Relaxed structures: TiCo2Sn

One point defect at a time was put into TiCo2Sn: Sn-on-Ti antisite; Sn-on-Co antisite. The perfect cell has 32 atoms. Its lattice was held, and the atoms relaxed.

A neutral Sn-on-Ti antisite in TiCo2Sn (Fm-3m), 32-atom cell, spin-polarized, relaxed in PBEsol (VASP):
{"group": "Fm-3m", "cell": {"a": 12.007}, "sites": [["Co", "32f", 0.1256, 0.1256, 0.1256], ["Co", "32f", 0.1261, 0.1261, 0.3739], ["Sn", "4b", 0, 0, 0.5], ["Sn", "8c", 0.25, 0.25, 0.25], ["Sn", "24e", 0, 0, 0.2455], ["Ti", "4a", 0, 0, 0], ["Ti", "24d", 0, 0.25, 0.25]]}

A neutral Sn-on-Co antisite in TiCo2Sn (Fm-3m), 32-atom cell, spin-polarized, relaxed in PBEsol (VASP):
{"group": "F-43m", "cell": {"a": 12.007}, "sites": [["Co", "4b", 0, 0, 0.5], ["Co", "4c", 0.25, 0.25, 0.25], ["Co", "4d", 0.25, 0.25, 0.75], ["Co", "24f", 0, 0, 0.2467], ["Co", "24g", 0.0012, 0.25, 0.75], ["Sn", "4a", 0, 0, 0], ["Sn", "16e", 0.1237, 0.1237, 0.6237], ["Sn", "16e", 0.1326, 0.1326, 0.1326], ["Ti", "16e", 0.1228, 0.1228, 0.3772], ["Ti", "16e", 0.1306, 0.1306, 0.8694]]}
